Crystal record: Fe2Cr3CoO8 (Cm)

The starting structure is that of Mn2Cr3FeO8 (R-3m), with Fe replaced by Co, and Mn replaced by Fe.

VASP relaxed the atoms and the lattice in PBE+U, with PBE PAW potentials (O, Cr_pv, Fe_pv, Co), a 520 eV cutoff, Gaussian smearing of 0.05 eV, U = 3.7 eV on Cr d, U = 5.3 eV on Fe d, U = 3.32 eV on Co d and 5×5×5 k-points along the computed cell's own vectors. r2SCAN was run once at that geometry, with no U, from the same starting spins. Its potential for Cr has the 3p shell in the core. The spins are collinear and spin–orbit coupling is left out, so no moment has an orbital part. An atom's moment is the part within a sphere round it, so the atoms' moments needn't add up to the cell's. In a test, such moments on V to Ni lay typically 0.2 to 0.4 μB from measured ordered moments. In a test, a search of spin orders like the one below ended with antiparallel spins for three in four known antiferromagnets, and with parallel ones for seven in eight ferromagnets.

Computing times, on virtual CPUs of a shared Intel Xeon server
Method | k-points | Work | Runs | Total CPU time
PBE+U (VASP) | 5×5×5 | 1 cell of 14 atoms, relaxed | 41 | 24 h
r2SCAN (VASP) | 5×5×5 | 1 cell of 14 atoms, fixed geometry | 1 | 65 min
A total includes any relaxation, mostly from another method's geometry, and further runs for band edges, spin states, other properties or references, whose cells and meshes can differ.

A machine-learned potential finds that the relaxed structure, once disturbed, distorts and gains about 7 meV per atom or more. The PBE+U formation energy is against the pure elements, each relaxed by the same method but with no U on Cr, Fe or Co. It includes the fitted corrections of Wang et al. (2021) that the Materials Project uses: −0.687 eV for each O, −1.999 eV for each Cr, −2.256 eV for each Fe and −1.638 eV for each Co. In a test on known compounds, such values lay typically 0.05 eV per atom from measured enthalpies, and over 0.18 in one case of ten. It doesn't show whether the crystal is stable against other compounds.

The crystal is monoclinic (Cm). Its 14-atom cell in fractional coordinates:
a, b, c = 6.006, 6.006, 6.038 Å; α, β, γ = 59.63°, 59.63°, 60.61°
O 0.2464 0.2464 0.2372
O 0.7592 0.7592 0.766
O 0.7699 0.2472 0.2499
O 0.2472 0.7699 0.2499
O 0.2504 0.2504 0.7724
O 0.214 0.7629 0.7515
O 0.7629 0.214 0.7515
O 0.7543 0.7543 0.2143
Cr 0.5047 0.9983 0.9987
Cr 0.9983 0.5047 0.9987
Cr 0.999 0.999 0.5032
Fe 0.618 0.618 0.6295
Fe 0.3779 0.3779 0.3777
Co 0.9979 0.9979 0.9997

Spin moments in μB, in the same order of atoms:
PBE+U: 0.10 0.01 0.15 0.15 0.17 0.03 0.03 0.06 −2.93 −2.93 2.92 −3.70 4.24 2.72
r2SCAN: 0.09 −0.04 0.16 0.16 0.16 −0.03 −0.03 −0.02 −2.85 −2.85 2.85 −3.73 3.89 2.65

Net spin moment of the 14-atom cell: PBE+U gives 1.00 μB, r2SCAN gives 0.39 μB
Formation energy: PBE+U gives −1.985 eV/atom
Volume: PBE+U gives 10.99 Å³ per atom

In PBE+U the state given has antiparallel spins that don't cancel, and a gap at the computed k-points. Its spins started with sizes of 4 μB on Cr, 5 μB on Fe and 4 μB on Co. The crystal was first relaxed from a start with parallel spins, and two other patterns of signs were then tried at that geometry. The lower lay 145 meV per atom of Co, Cr or Fe below the first state, so it was relaxed in its turn and is the one given. The first had parallel spins, with a net moment of 21.00 μB for this cell. An order that wasn't tried may lie lower. The relaxation kept the symmetry of the atoms and their starting spins. Any distortions of under 0.02 Å were then averaged out. The crystal started in the space group R-3m and ended in Cm. That change may belong to this one state at 0 K, and need not be seen in a sample. r2SCAN reached another spin state than PBE+U did.